Relaxed structures: Rb2MoBr5I

One point defect at a time was put into Rb2MoBr5I: I-on-Br antisite (5-fold site); Mo vacancy. The perfect cell has 36 atoms. Its lattice was held, and the atoms relaxed.

Rb2MoBr5I (I4mm), spin-polarized, relaxed in r2SCAN+rVV10:
{"group": "I4mm", "cell": {"a": 7.377, "c": 10.903}, "sites": [["Br", "2a", 0, 0, 0.0133], ["Br", "8c", 0.2432, 0.2432, 0.2515], ["I", "2a", 0, 0, 0.5028], ["Mo", "2a", 0, 0, 0.2497], ["Rb", "4b", 0, 0.5, 0.0008]]}

A neutral I-on-Br antisite (5-fold site) in Rb2MoBr5I (I4mm), 36-atom cell, spin-polarized, relaxed in r2SCAN:
{"group": "I4mm", "cell": {"a": 10.559, "c": 22.62}, "sites": [["Br", "2a", 0, 0, 0.4904], ["Br", "4b", 0, 0.5, 0.2406], ["Br", "8d", 0, 0.2401, 0.3747], ["Br", "8d", 0, 0.2401, 0.8718], ["Br", "8d", 0, 0.2598, 0.6245], ["Br", "8d", 0, 0.2606, 0.126], ["I", "2a", 0, 0, 0.2519], ["I", "2a", 0, 0, 0.7491], ["I", "2a", 0, 0, 0.996], ["I", "4b", 0, 0.5, 0.0021], ["Mo", "2a", 0, 0, 0.3749], ["Mo", "2a", 0, 0, 0.8725], ["Mo", "4b", 0, 0.5, 0.1257], ["Rb", "8c", 0.2433, 0.2433, 0.4993], ["Rb", "8c", 0.2497, 0.2497, 0.7492]]}

A neutral I-on-Br antisite (5-fold site) in Rb2MoBr5I (I4mm), 36-atom cell, spin-polarized, relaxed in PBEsol:
{"group": "I4mm", "cell": {"a": 10.554, "c": 21.138}, "sites": [["Br", "2a", 0, 0, 0.4946], ["Br", "4b", 0, 0.5, 0.2458], ["Br", "8d", 0, 0.2395, 0.8724], ["Br", "8d", 0, 0.2395, 0.3738], ["Br", "8d", 0, 0.2606, 0.6244], ["Br", "8d", 0, 0.2615, 0.126], ["I", "2a", 0, 0, 0.0022], ["I", "2a", 0, 0, 0.2454], ["I", "2a", 0, 0, 0.744], ["I", "4b", 0, 0.5, 0.4966], ["Mo", "2a", 0, 0, 0.374], ["Mo", "2a", 0, 0, 0.8732], ["Mo", "4b", 0, 0.5, 0.126], ["Rb", "8c", 0.2437, 0.2437, 0.4992], ["Rb", "8c", 0.2495, 0.2495, 0.7501]]}

A neutral I-on-Br antisite (5-fold site) in Rb2MoBr5I (I4mm), 36-atom cell, spin-polarized, relaxed in r2SCAN+rVV10:
{"group": "I4mm", "cell": {"a": 10.432, "c": 21.807}, "sites": [["Br", "2a", 0, 0, 0.492], ["Br", "4b", 0, 0.5, 0.2435], ["Br", "8d", 0, 0.2432, 0.3728], ["Br", "8d", 0, 0.2437, 0.8734], ["Br", "8d", 0, 0.256, 0.6241], ["Br", "8d", 0, 0.2581, 0.126], ["I", "2a", 0, 0, 0.0014], ["I", "2a", 0, 0, 0.2468], ["I", "2a", 0, 0, 0.7481], ["I", "4b", 0, 0.5, 0.499], ["Mo", "2a", 0, 0, 0.3729], ["Mo", "2a", 0, 0, 0.8749], ["Mo", "4b", 0, 0.5, 0.1257], ["Rb", "8c", 0.2416, 0.2416, 0.4995], ["Rb", "8c", 0.2486, 0.2486, 0.7494]]}

A neutral Mo vacancy in Rb2MoBr5I (I4mm), 36-atom cell, spin-polarized, relaxed in r2SCAN:
{"group": "I4mm", "cell": {"a": 10.559, "c": 22.62}, "sites": [["Br", "2a", 0, 0, 0.0051], ["Br", "2a", 0, 0, 0.4899], ["Br", "4b", 0, 0.5, 0.2393], ["Br", "8d", 0, 0.2395, 0.3744], ["Br", "8d", 0, 0.2538, 0.8522], ["Br", "8d", 0, 0.2585, 0.6264], ["Br", "8d", 0, 0.2606, 0.1244], ["I", "2a", 0, 0, 0.2518], ["I", "2a", 0, 0, 0.8499], ["I", "4b", 0, 0.5, 0.0011], ["Mo", "2a", 0, 0, 0.3761], ["Mo", "4b", 0, 0.5, 0.1254], ["Rb", "8c", 0.2378, 0.2378, 0.9988], ["Rb", "8c", 0.2445, 0.2445, 0.2423]]}

A neutral Mo vacancy in Rb2MoBr5I (I4mm), 36-atom cell, spin-polarized, relaxed in PBEsol:
{"group": "I4mm", "cell": {"a": 10.554, "c": 21.138}, "sites": [["Br", "2a", 0, 0, 0.0108], ["Br", "2a", 0, 0, 0.4965], ["Br", "4b", 0, 0.5, 0.2439], ["Br", "8d", 0, 0.239, 0.3751], ["Br", "8d", 0, 0.2527, 0.8525], ["Br", "8d", 0, 0.2592, 0.6261], ["Br", "8d", 0, 0.2615, 0.1233], ["I", "2a", 0, 0, 0.2476], ["I", "2a", 0, 0, 0.8492], ["I", "4b", 0, 0.5, 0.4948], ["Mo", "2a", 0, 0, 0.3787], ["Mo", "4b", 0, 0.5, 0.1248], ["Rb", "8c", 0.2346, 0.2346, 0.9984], ["Rb", "8c", 0.2434, 0.2434, 0.2416]]}

A neutral Mo vacancy in Rb2MoBr5I (I4mm), 36-atom cell, spin-polarized, relaxed in r2SCAN+rVV10:
{"group": "I4mm", "cell": {"a": 10.432, "c": 21.807}, "sites": [["Br", "2a", 0, 0, 0.0067], ["Br", "2a", 0, 0, 0.494], ["Br", "4b", 0, 0.5, 0.2419], ["Br", "8d", 0, 0.2433, 0.3747], ["Br", "8d", 0, 0.2552, 0.6259], ["Br", "8d", 0, 0.2557, 0.855], ["Br", "8d", 0, 0.2579, 0.1235], ["I", "2a", 0, 0, 0.2505], ["I", "2a", 0, 0, 0.85], ["I", "4b", 0, 0.5, 0.4968], ["Mo", "2a", 0, 0, 0.3786], ["Mo", "4b", 0, 0.5, 0.1246], ["Rb", "8c", 0.2369, 0.2369, 0.9957], ["Rb", "8c", 0.2459, 0.2459, 0.2431]]}
